Relaxed structures: AgBiPI

In AgBiPI at 1.5 GPa, every P atom was replaced by N or As. Each began in the structure of AgBiPI, and the atoms and the lattice relaxed at 1.5 GPa within its symmetry.

AgBiNI (Pm), at 1.5 GPa, relaxed in PBE (VASP):
{"group": "Pm", "cell": {"a": 4.107, "b": 3.929, "c": 12.111, "beta": 97.56}, "sites": [["Ag", "1a", 0.1313, 0, 0.0013], ["Ag", "1a", 0.9135, 0, 0.677], ["Bi", "1b", 0.1886, 0.5, 0.5279], ["Bi", "1b", 0.573, 0.5, 0.8333], ["I", "1a", 0.476, 0, 0.3633], ["I", "1b", 0.8096, 0.5, 0.1202], ["N", "1a", 0.275, 0, 0.832], ["N", "1b", 0.6329, 0.5, 0.6451]]}

AgBiAsI (Pm), at 1.5 GPa, relaxed in PBE (VASP):
{"group": "Pm", "cell": {"a": 4.196, "b": 4.179, "c": 12.865, "beta": 99.31}, "sites": [["Ag", "1a", 0.0604, 0, 0.6511], ["Ag", "1a", 0.2721, 0, 0.0754], ["As", "1a", 0.1893, 0, 0.8611], ["As", "1b", 0.5906, 0.5, 0.6298], ["Bi", "1b", 0.0282, 0.5, 0.4777], ["Bi", "1b", 0.6368, 0.5, 0.8579], ["I", "1a", 0.422, 0, 0.3344], ["I", "1b", 0.8005, 0.5, 0.1125]]}
